Relaxed structures: ScAl3N4

In ScAl3N4, one Al atom in 12 (site 2 of 2) was replaced by Sn, Er or Pb. All runs used one cell of 32 atoms, in which the atoms and the lattice relaxed.

Sn substituting for Al (site 2 of 2) in ScAl3N4 (Pmm2), 1 in 12, spin-polarized, relaxed in PBE (VASP):
{"group": "Fmm2", "cell": {"a": 12.875, "b": 12.994, "c": 9.089}, "sites": [["Al", "4a", 0, 0, 0.8777], ["Al", "8d", 0.2457, 0, 0.8781], ["Al", "16e", 0.1268, 0.123, 0.1213], ["Al", "16e", 0.1275, 0.1214, 0.6289], ["N", "8c", 0, 0.1151, 0.0081], ["N", "8c", 0, 0.1231, 0.5171], ["N", "8d", 0.1236, 0, 0.7557], ["N", "8d", 0.1364, 0, 0.2453], ["N", "16e", 0.1258, 0.2495, 0.2293], ["N", "16e", 0.2488, 0.1157, 0.5055], ["Sc", "8b", 0.25, 0.25, 0.3763], ["Sc", "8c", 0, 0.2472, 0.8747], ["Sn", "4a", 0, 0, 0.3717]]}

Pb substituting for Al (site 2 of 2) in ScAl3N4 (Pmm2), 1 in 12, spin-polarized, relaxed in PBE (VASP):
{"group": "Fmm2", "cell": {"a": 12.935, "b": 12.993, "c": 9.196}, "sites": [["Al", "4a", 0, 0, 0.3712], ["Al", "8c", 0, 0.245, 0.3733], ["Al", "16e", 0.1222, 0.129, 0.13], ["Al", "16e", 0.1222, 0.1273, 0.6196], ["N", "8c", 0, 0.1221, 0.4927], ["N", "8c", 0, 0.1489, 0.016], ["N", "8d", 0.116, 0, 0.2414], ["N", "8d", 0.1326, 0, 0.7219], ["N", "16e", 0.1172, 0.2471, 0.7464], ["N", "16e", 0.2478, 0.1267, 0.0169], ["Pb", "4a", 0, 0, 0.8809], ["Sc", "8b", 0.25, 0.25, 0.3761], ["Sc", "8d", 0.2477, 0, 0.3767]]}
